Relaxed structures: La2AuZnSi2

Films of La2AuZnSi2 with (11-20) faces were cut to different thicknesses. Each has the bulk's composition, and bare surfaces. The in-plane lattice was held at the bulk's, and all atoms relaxed.

La2AuZnSi2 (P-6m2), relaxed in r2SCAN+SOC:
{"group": "P-6m2", "cell": {"a": 4.265, "c": 8.793}, "sites": [["Au", "1c", "1/3", "2/3", 0], ["La", "2g", 0, 0, 0.2462], ["Si", "1d", "1/3", "2/3", 0.5], ["Si", "1e", "2/3", "1/3", 0], ["Zn", "1f", "2/3", "1/3", 0.5]]}

The (11-20) surface of La2AuZnSi2 (P-6m2), 4.3 Å film, relaxed in r2SCAN:
12
Lattice="8.7704 0 0 0 7.4104 0 0 0 15.1258" pbc="T T F"
Si 0 6.039 6.411
Zn 4.385 6.42 6.383
Au 0 1.076 6.519
La 2.139 3.662 6.658
La 6.632 3.662 6.658
Si 4.385 1.373 6.762
Si 4.385 5.078 8.364
La 2.139 7.367 8.468
La 6.632 7.367 8.468
Au 0 4.781 8.606
Si 0 2.334 8.715
Zn 4.385 2.715 8.743

The (11-20) surface of La2AuZnSi2 (P-6m2), 4.3 Å film, relaxed in PBEsol:
12
Lattice="8.5698 0 0 0 7.3639 0 0 0 15.1258" pbc="T T F"
Si 0 6.009 6.387
Zn 4.285 6.361 6.388
Au 0 1.089 6.517
Si 4.285 1.362 6.748
La 2.076 3.635 6.68
La 6.493 3.635 6.68
Si 4.285 5.044 8.378
La 2.076 7.317 8.445
La 6.493 7.317 8.445
Au 0 4.771 8.609
Si 0 2.327 8.738
Zn 4.285 2.679 8.738

The (11-20) surface of La2AuZnSi2 (P-6m2), 4.3 Å film, relaxed in r2SCAN+SOC:
12
Lattice="8.7939 0 0 0 7.3878 0 0 0 15.1258" pbc="T T F"
Si 0 6.039 6.404
Zn 4.397 6.394 6.391
Au 0 1.088 6.546
La 2.138 3.639 6.652
La 6.656 3.639 6.652
Si 4.397 1.364 6.765
Si 4.397 5.058 8.361
La 2.138 7.333 8.473
La 6.656 7.333 8.473
Au 0 4.782 8.579
Si 0 2.345 8.722
Zn 4.397 2.7 8.735

The (11-20) surface of La2AuZnSi2 (P-6m2), 6.4 Å film, relaxed in r2SCAN:
18
Lattice="8.7704 0 0 0 7.4104 0 0 0 17.2516" pbc="T T F"
Si 0 5.956 6.327
Si 4.385 1.4 6.515
La 2.161 3.65 6.541
La 6.61 3.65 6.541
Zn 4.385 6.368 6.526
Au 0 0.982 6.659
La 2.229 0.059 8.626
La 6.541 0.059 8.626
Zn 4.385 2.514 8.626
Si 0 2.61 8.626
Si 4.385 4.974 8.626
Au 0 5.051 8.626
Au 0 0.982 10.592
Si 4.385 1.4 10.737
La 2.161 3.65 10.711
La 6.61 3.65 10.711
Zn 4.385 6.368 10.725
Si 0 5.956 10.925

The (11-20) surface of La2AuZnSi2 (P-6m2), 6.4 Å film, relaxed in PBEsol:
18
Lattice="8.5698 0 0 0 7.3639 0 0 0 17.2516" pbc="T T F"
Si 0 5.938 6.327
Si 4.285 1.386 6.527
Zn 4.285 6.304 6.538
La 2.114 3.624 6.566
La 6.456 3.624 6.566
Au 0 0.999 6.656
La 2.175 0.057 8.626
La 6.395 0.057 8.626
Zn 4.285 2.496 8.626
Si 0 2.597 8.626
Si 4.285 4.918 8.626
Au 0 5.037 8.626
Au 0 0.999 10.595
Si 4.285 1.386 10.725
La 2.114 3.624 10.686
La 6.456 3.624 10.686
Zn 4.285 6.304 10.714
Si 0 5.938 10.925

The (11-20) surface of La2AuZnSi2 (P-6m2), 6.4 Å film, relaxed in r2SCAN+SOC:
18
Lattice="8.7939 0 0 0 7.3878 0 0 0 17.2516" pbc="T T F"
Si 0 5.956 6.342
Si 4.397 1.395 6.513
La 2.164 3.633 6.545
La 6.63 3.633 6.545
Zn 4.397 6.345 6.53
Au 0 0.992 6.673
La 2.234 0.054 8.626
La 6.56 0.054 8.626
Zn 4.397 2.504 8.626
Si 0 2.596 8.626
Au 0 5.029 8.626
Si 4.397 4.959 8.626
Au 0 0.992 10.578
Si 4.397 1.395 10.738
La 2.164 3.633 10.706
La 6.63 3.633 10.706
Zn 4.397 6.345 10.722
Si 0 5.956 10.909

The (11-20) surface of La2AuZnSi2 (P-6m2), 8.5 Å film, relaxed in r2SCAN:
24
Lattice="8.7704 0 0 0 7.4104 0 0 0 19.3774" pbc="T T F"
Si 0 5.935 6.385
Au 0 0.964 6.604
Si 4.385 1.394 6.625
La 2.157 3.642 6.555
La 6.614 3.642 6.555
Zn 4.385 6.4 6.554
Si 4.385 4.938 8.55
La 2.18 0.039 8.635
La 6.591 0.039 8.635
Si 0 2.541 8.565
Zn 4.385 2.502 8.73
Au 0 5.014 8.686
Zn 4.385 6.207 10.647
Au 0 1.309 10.692
La 2.18 3.744 10.743
La 6.591 3.744 10.743
Si 4.385 1.233 10.827
Si 0 6.246 10.813
Zn 4.385 2.695 12.823
Au 0 4.67 12.773
Si 4.385 5.099 12.753
La 2.157 7.348 12.823
La 6.614 7.348 12.823
Si 0 2.23 12.993

The (11-20) surface of La2AuZnSi2 (P-6m2), 8.5 Å film, relaxed in PBEsol:
24
Lattice="8.5698 0 0 0 7.3639 0 0 0 19.3774" pbc="T T F"
Si 0 5.912 6.373
Au 0 0.974 6.613
Si 4.285 1.399 6.639
La 2.103 3.619 6.59
La 6.467 3.619 6.59
Zn 4.285 6.36 6.579
La 2.128 0.033 8.64
La 6.441 0.033 8.64
Si 0 2.522 8.583
Si 4.285 4.89 8.555
Zn 4.285 2.477 8.746
Au 0 4.983 8.673
Zn 4.285 6.158 10.631
Au 0 1.302 10.704
La 2.128 3.714 10.738
La 6.441 3.714 10.738
Si 4.285 1.208 10.823
Si 0 6.204 10.794
Si 4.285 5.081 12.738
Zn 4.285 2.678 12.798
Au 0 4.656 12.765
La 2.103 7.301 12.788
La 6.467 7.301 12.788
Si 0 2.23 13.004

The (11-20) surface of La2AuZnSi2 (P-6m2), 8.5 Å film, relaxed in r2SCAN+SOC:
24
Lattice="8.7939 0 0 0 7.3878 0 0 0 19.3774" pbc="T T F"
Si 0 5.935 6.388
Au 0 0.974 6.624
Si 4.397 1.394 6.62
La 2.151 3.625 6.562
La 6.643 3.625 6.562
Zn 4.397 6.387 6.571
Si 4.397 4.919 8.546
La 2.181 0.035 8.64
La 6.613 0.035 8.64
Si 0 2.529 8.579
Zn 4.397 2.489 8.73
Au 0 4.993 8.677
Zn 4.397 6.183 10.647
Au 0 1.299 10.7
La 2.181 3.729 10.737
La 6.613 3.729 10.737
Si 4.397 1.225 10.832
Si 0 6.223 10.798
Zn 4.397 2.693 12.806
Au 0 4.668 12.754
Si 4.397 5.088 12.757
La 2.151 7.319 12.815
La 6.643 7.319 12.815
Si 0 2.241 12.989

The (11-20) surface of La2AuZnSi2 (P-6m2), 10.6 Å film, relaxed in r2SCAN:
30
Lattice="8.7704 0 0 0 7.4104 0 0 0 21.5033" pbc="T T F"
Si 0 5.929 6.276
La 2.143 3.622 6.51
La 6.628 3.622 6.51
Au 0 0.941 6.607
Si 4.385 1.382 6.575
Zn 4.385 6.363 6.585
La 2.177 0.025 8.64
La 6.593 0.025 8.64
Si 0 2.54 8.579
Au 0 5.018 8.591
Si 4.385 4.953 8.611
Zn 4.385 2.502 8.682
Au 0 1.288 10.752
Si 4.385 1.265 10.752
La 2.164 3.773 10.752
La 6.607 3.773 10.752
Si 0 6.198 10.752
Zn 4.385 6.195 10.752
Zn 4.385 2.502 12.821
La 2.177 0.025 12.863
La 6.593 0.025 12.863
Si 0 2.54 12.924
Au 0 5.018 12.912
Si 4.385 4.953 12.892
Au 0 0.941 14.896
Si 4.385 1.382 14.928
Zn 4.385 6.363 14.918
La 2.143 3.622 14.993
La 6.628 3.622 14.993
Si 0 5.929 15.228

The (11-20) surface of La2AuZnSi2 (P-6m2), 10.6 Å film, relaxed in PBEsol:
30
Lattice="8.5698 0 0 0 7.3639 0 0 0 21.5033" pbc="T T F"
Si 0 5.902 6.279
Au 0 0.947 6.625
Si 4.285 1.381 6.59
La 2.096 3.602 6.563
La 6.474 3.602 6.563
Zn 4.285 6.323 6.616
Si 0 2.524 8.601
Si 4.285 4.908 8.628
Au 0 4.993 8.595
La 2.127 0.03 8.655
La 6.443 0.03 8.655
Zn 4.285 2.479 8.699
Si 4.285 1.242 10.752
Au 0 1.272 10.752
La 2.119 3.735 10.752
La 6.451 3.735 10.752
Zn 4.285 6.149 10.752
Si 0 6.155 10.752
La 2.127 0.03 12.848
La 6.443 0.03 12.848
Zn 4.285 2.479 12.805
Si 0 2.524 12.902
Si 4.285 4.908 12.876
Au 0 4.993 12.908
Au 0 0.947 14.878
Si 4.285 1.381 14.913
La 2.096 3.602 14.94
La 6.474 3.602 14.94
Zn 4.285 6.323 14.887
Si 0 5.902 15.224

The (11-20) surface of La2AuZnSi2 (P-6m2), 10.6 Å film, relaxed in r2SCAN+SOC:
30
Lattice="8.7939 0 0 0 7.3878 0 0 0 21.5033" pbc="T T F"
Si 0 5.931 6.299
La 2.143 3.608 6.521
La 6.651 3.608 6.521
Au 0 0.955 6.631
Si 4.397 1.381 6.57
Zn 4.397 6.348 6.595
La 2.182 0.022 8.645
La 6.612 0.022 8.645
Si 0 2.53 8.593
Si 4.397 4.934 8.609
Au 0 4.995 8.6
Zn 4.397 2.489 8.681
Au 0 1.28 10.752
Si 4.397 1.259 10.752
La 2.169 3.752 10.752
La 6.625 3.752 10.752
Si 0 6.18 10.752
Zn 4.397 6.173 10.752
Zn 4.397 2.489 12.822
La 2.182 0.022 12.859
La 6.612 0.022 12.859
Si 0 2.53 12.911
Si 4.397 4.934 12.894
Au 0 4.995 12.903
Au 0 0.955 14.872
Si 4.397 1.381 14.933
Zn 4.397 6.348 14.908
La 2.143 3.608 14.982
La 6.651 3.608 14.982
Si 0 5.931 15.204
